Relaxed structures: Cs2SnCl6

One point defect at a time was put into Cs2SnCl6: Cl vacancy; Sn interstitial; Cs interstitial. The perfect cell has 27 atoms. Its lattice was held, and the atoms relaxed.

Cs2SnCl6 (P-3m1), relaxed in PBEsol:
{"group": "P-3m1", "cell": {"a": 7.206, "c": 6.126}, "sites": [["Cl", "6i", 0.1623, 0.3247, 0.7744], ["Cs", "2d", "1/3", "2/3", 0.2531], ["Sn", "1a", 0, 0, 0]]}

Cs2SnCl6 (P-3m1), relaxed in r2SCAN:
{"group": "P-3m1", "cell": {"a": 7.297, "c": 6.139}, "sites": [["Cl", "6i", 0.1604, 0.3209, 0.2255], ["Cs", "2d", "1/3", "2/3", 0.7382], ["Sn", "1a", 0, 0, 0]]}

A neutral Cl vacancy in Cs2SnCl6 (P-3m1), 27-atom cell, spin-polarized, relaxed in HSE06:
26
Lattice="7.3818 0 6.3764 -3.6909 6.3928 6.3764 -3.6909 -6.3928 6.3764" pbc="T T T"
Cl 1.715 -0.897 4.94
Cl -1.755 -0.937 4.977
Cl -0.079 2.126 5.058
Sn -0.009 0.061 6.386
Cl -1.741 -5.406 7.622
Cl 0.041 -2 7.711
Cl -3.566 4.226 7.677
Cs -3.607 -2.214 7.802
Cl -1.749 0.979 7.826
Cl 1.758 1.042 7.762
Cl 5.64 1.021 7.813
Cs 3.741 -2.157 7.966
Cs 0.043 4.266 8.218
Cs -0.001 -4.264 11.097
Cs -3.667 2.264 11.107
Cl 3.686 -4.273 11.244
Cs 3.588 2.058 11.204
Cl 1.813 5.303 11.3
Cl 1.656 -1.029 11.36
Cl -0.039 1.997 11.43
Cl -1.844 -1.012 11.473
Sn 3.626 -6.363 12.739
Sn -0.038 -0.031 12.814
Cl 0.016 -2.054 14.194
Cl 1.769 0.933 14.169
Cl -1.723 1.006 14.228

A neutral Cl vacancy in Cs2SnCl6 (P-3m1), 27-atom cell, spin-polarized, relaxed in PBEsol:
26
Lattice="7.2059 0 6.1257 -3.603 6.2405 6.1257 -3.603 -6.2405 6.1257" pbc="T T T"
Cl -1.751 -0.965 4.722
Cl 1.736 -0.927 4.706
Cl -0.063 2.113 4.788
Sn -0.005 0.046 6.127
Sn 7.119 0.048 6.146
Cl -1.661 -5.247 7.39
Cl -3.487 4.076 7.425
Cs -3.519 -2.151 7.549
Cl 0.034 -2.012 7.467
Cl -1.759 0.988 7.545
Cl 1.764 1.039 7.5
Cl 5.413 1.051 7.572
Cs 3.643 -2.101 7.676
Cs 0.042 4.15 7.864
Cs 0 -4.163 10.648
Cs -3.571 2.195 10.65
Cs 3.515 2.006 10.72
Cl 3.607 -4.115 10.767
Cl 1.736 5.155 10.816
Cl 1.686 -1.036 10.869
Cl -0.019 2.005 10.918
Cl -1.831 -1.021 10.952
Sn -0.028 -0.027 12.301
Cl 0.021 -2.053 13.685
Cl 1.775 0.945 13.666
Cl -1.74 1.013 13.689

A neutral Cl vacancy in Cs2SnCl6 (P-3m1), 27-atom cell, spin-polarized, relaxed in r2SCAN:
26
Lattice="7.297 0 6.1394 -3.6485 6.3194 6.1394 -3.6485 -6.3194 6.1394" pbc="T T T"
Cl -1.76 -0.962 4.742
Cl 1.726 -0.932 4.716
Cl -0.063 2.113 4.794
Sn -0.007 0.045 6.142
Cl -1.718 -5.318 7.426
Cl 0.035 -2.008 7.492
Cl 1.765 1.043 7.514
Cl -3.551 4.158 7.452
Cs -3.564 -2.18 7.626
Cl -1.755 0.994 7.566
Cl 5.546 1.026 7.564
Cs 3.69 -2.118 7.737
Cs 0.026 4.203 7.901
Cs 0 -4.215 10.629
Cs -3.631 2.208 10.64
Cs 3.562 2.051 10.697
Cl 3.64 -4.174 10.803
Cl 1.763 5.243 10.845
Cl 1.691 -1.029 10.894
Cl -0.022 2.006 10.944
Cl -1.826 -1.025 10.969
Sn 3.591 -6.287 12.265
Sn -0.025 -0.027 12.327
Cl 0.02 -2.057 13.714
Cl 1.773 0.944 13.703
Cl -1.74 1.006 13.719

A neutral Sn interstitial in Cs2SnCl6 (P-3m1), 27-atom cell, relaxed in HSE06:
{"group": "R3", "cell": {"a": 12.786, "c": 19.129}, "sites": [["Cl", "9b", 0.0015, 0.1955, 0.0905], ["Cl", "9b", 0.0022, 0.8303, 0.9092], ["Cl", "9b", 0.0032, 0.1608, 0.4114], ["Cl", "9b", 0.1577, 0.1557, 0.2675], ["Cl", "9b", 0.1579, 0.002, 0.7328], ["Cl", "9b", 0.1585, 0.158, 0.5882], ["Cs", "9b", 0.0019, 0.3397, 0.2502], ["Cs", "9b", 0.0022, 0.675, 0.7471], ["Sn", "3a", 0, 0, 0.1414], ["Sn", "3a", 0, 0, 0.3447], ["Sn", "3a", 0, 0, 0.6603], ["Sn", "3a", 0, 0, 0.9728]]}

A neutral Sn interstitial in Cs2SnCl6 (P-3m1), 27-atom cell, relaxed in PBEsol:
{"group": "R3", "cell": {"a": 12.481, "c": 18.377}, "sites": [["Cl", "9b", 0.0016, 0.1976, 0.0876], ["Cl", "9b", 0.0029, 0.1663, 0.4137], ["Cl", "9b", 0.0032, 0.8238, 0.9084], ["Cl", "9b", 0.162, 0.1605, 0.2649], ["Cl", "9b", 0.1624, 0.0023, 0.7368], ["Cl", "9b", 0.1634, 0.162, 0.5865], ["Cs", "9b", 0.0005, 0.341, 0.2495], ["Cs", "9b", 0.0034, 0.6623, 0.4138], ["Sn", "3a", 0, 0, 0.1451], ["Sn", "3a", 0, 0, 0.3464], ["Sn", "3a", 0, 0, 0.6615], ["Sn", "3a", 0, 0, 0.9732]]}

A neutral Sn interstitial in Cs2SnCl6 (P-3m1), 27-atom cell, relaxed in r2SCAN:
{"group": "R3", "cell": {"a": 12.639, "c": 18.418}, "sites": [["Cl", "9b", 0.0013, 0.1996, 0.0875], ["Cl", "9b", 0.003, 0.8272, 0.9081], ["Cl", "9b", 0.0046, 0.1639, 0.4137], ["Cl", "9b", 0.1606, 0.0033, 0.7379], ["Cl", "9b", 0.161, 0.1604, 0.5874], ["Cl", "9b", 0.1611, 0.1586, 0.2646], ["Cs", "9b", 0.0012, 0.6629, 0.4155], ["Cs", "9b", 0.0023, 0.3407, 0.2495], ["Sn", "3a", 0, 0, 0.1382], ["Sn", "3a", 0, 0, 0.3449], ["Sn", "3a", 0, 0, 0.6627], ["Sn", "3a", 0, 0, 0.9711]]}

A neutral Cs interstitial in Cs2SnCl6 (P-3m1), 27-atom cell, spin-polarized, relaxed in HSE06:
28
Lattice="7.3818 0 6.3764 -3.6909 6.3928 6.3764 -3.6909 -6.3928 6.3764" pbc="T T T"
Cl -1.305 -0.469 4.51
Cl 2.14 -0.772 4.904
Cl 0.537 2.335 5.266
Sn 0.328 0.14 6.256
Cs -3.172 -1.906 6.88
Cl 5.232 0.706 7.089
Cl 0.107 -2.111 7.236
Cl -1.571 1.016 7.582
Cl -3.78 4.35 7.765
Cs 3.604 -2.42 7.955
Cl 1.833 0.761 8.02
Cl -2.645 -5.088 8.115
Cs 0.087 4.122 8.39
Cs -5.471 -2.845 9.482
Cs 0.143 -4.173 10.464
Cl -1.833 -0.995 10.65
Cs -3.487 2.089 10.723
Cl 2.693 5.066 10.91
Cl 1.836 -1.233 10.998
Cl 3.864 -4.519 11.155
Cl -0.022 2.185 11.336
Cs 3.238 1.745 11.711
Cl -5.136 -0.723 12.032
Sn -0.208 -0.241 12.441
Sn -7.357 -0.027 12.722
Cl -0.403 -2.507 13.559
Cl -2.054 0.802 13.906
Cl 1.729 0.392 14.314

A neutral Cs interstitial in Cs2SnCl6 (P-3m1), 27-atom cell, spin-polarized, relaxed in PBEsol:
28
Lattice="7.2059 0 6.1257 -3.603 6.2405 6.1257 -3.603 -6.2405 6.1257" pbc="T T T"
Cl -1.289 -0.464 4.286
Cl 2.159 -0.825 4.726
Cl 0.594 2.329 5.054
Sn 0.347 0.144 6.054
Cs -3.062 -1.801 6.7
Cl 5.054 0.674 6.851
Cl 0.133 -2.104 7.052
Cl -1.565 1.077 7.338
Cl -3.651 4.169 7.454
Cs 3.557 -2.38 7.668
Cl 1.855 0.787 7.824
Cl -2.54 -4.955 7.853
Cs 0.038 4.077 8.031
Cs -5.323 -2.911 9.094
Cs 0.17 -4.12 10.062
Cl -1.876 -1.02 10.141
Cs -3.421 2.11 10.299
Cl 2.592 4.937 10.37
Cl 1.81 -1.255 10.567
Cl 3.741 -4.31 10.674
Cl -0.038 2.147 10.842
Cs 3.143 1.682 11.208
Cl -4.96 -0.682 11.452
Sn -0.225 -0.244 11.931
Cl -0.432 -2.494 13.051
Cl -2.076 0.841 13.345
Cl 1.629 0.4 13.785
Sn 0.03 -0.022 18.313

A neutral Cs interstitial in Cs2SnCl6 (P-3m1), 27-atom cell, spin-polarized, relaxed in r2SCAN:
28
Lattice="7.297 0 6.1394 -3.6485 6.3194 6.1394 -3.6485 -6.3194 6.1394" pbc="T T T"
Cl -1.274 -0.463 4.302
Cl 2.166 -0.811 4.747
Cl 0.611 2.331 5.068
Sn 0.357 0.154 6.074
Cs -3.099 -1.812 6.748
Cl 5.151 0.657 6.875
Cl 0.137 -2.086 7.079
Cl -1.558 1.096 7.337
Cl -3.683 4.24 7.451
Cs 3.62 -2.43 7.708
Cl 1.862 0.798 7.841
Cl -2.56 -5.056 7.855
Cs 0.018 4.151 8.054
Cs -5.397 -2.991 9.116
Cs 0.18 -4.182 10.072
Cl -1.869 -1.024 10.161
Cs -3.487 2.146 10.303
Cl 2.62 5.03 10.395
Cl 1.832 -1.294 10.595
Cl 3.78 -4.378 10.721
Cl -0.064 2.173 10.848
Cs 3.149 1.691 11.206
Cl -5.055 -0.686 11.454
Sn -0.232 -0.247 11.954
Cl -0.45 -2.493 13.08
Cl -2.092 0.828 13.367
Cl 1.655 0.416 13.854
Sn 0.033 -0.027 18.345
